Relaxed structures: CsPbBr2I

Biaxial strain was applied to CsPbBr2I in the (100) plane. Positive strain is tensile. The atoms and the rest of the lattice relaxed, so that the only stress is the imposed one.

CsPbBr2I (P4/mmm), -0.8% biaxial strain in the (100) plane, relaxed in PBEsol (VASP):
{"group": "Pmmm", "cell": {"a": 5.834, "b": 5.893, "c": 6.233}, "sites": [["Br", "1d", 0.5, 0, 0.5], ["Br", "1g", 0, 0.5, 0.5], ["Cs", "1a", 0, 0, 0], ["I", "1f", 0.5, 0.5, 0], ["Pb", "1h", 0.5, 0.5, 0.5]]}

CsPbBr2I (P4/mmm), +0.8% biaxial strain in the (100) plane, relaxed in PBEsol (VASP):
{"group": "Pmmm", "cell": {"a": 5.869, "b": 5.928, "c": 6.333}, "sites": [["Br", "1d", 0.5, 0, 0.5], ["Br", "1g", 0, 0.5, 0.5], ["Cs", "1a", 0, 0, 0], ["I", "1f", 0.5, 0.5, 0], ["Pb", "1h", 0.5, 0.5, 0.5]]}

CsPbBr2I (P4/mmm), +1.6% biaxial strain in the (100) plane, relaxed in PBEsol (VASP):
{"group": "Pmmm", "cell": {"a": 5.858, "b": 5.975, "c": 6.383}, "sites": [["Br", "1d", 0.5, 0, 0.5], ["Br", "1g", 0, 0.5, 0.5], ["Cs", "1a", 0, 0, 0], ["I", "1f", 0.5, 0.5, 0], ["Pb", "1h", 0.5, 0.5, 0.5]]}

CsPbBr2I (P4/mmm), +1.6% biaxial strain in the (100) plane, other dimensions held, relaxed in PBEsol (VASP):
{"group": "Pmmm", "cell": {"a": 5.881, "b": 5.975, "c": 6.383}, "sites": [["Br", "1d", 0.5, 0, 0.5], ["Br", "1g", 0, 0.5, 0.5], ["Cs", "1a", 0, 0, 0], ["I", "1f", 0.5, 0.5, 0], ["Pb", "1h", 0.5, 0.5, 0.5]]}
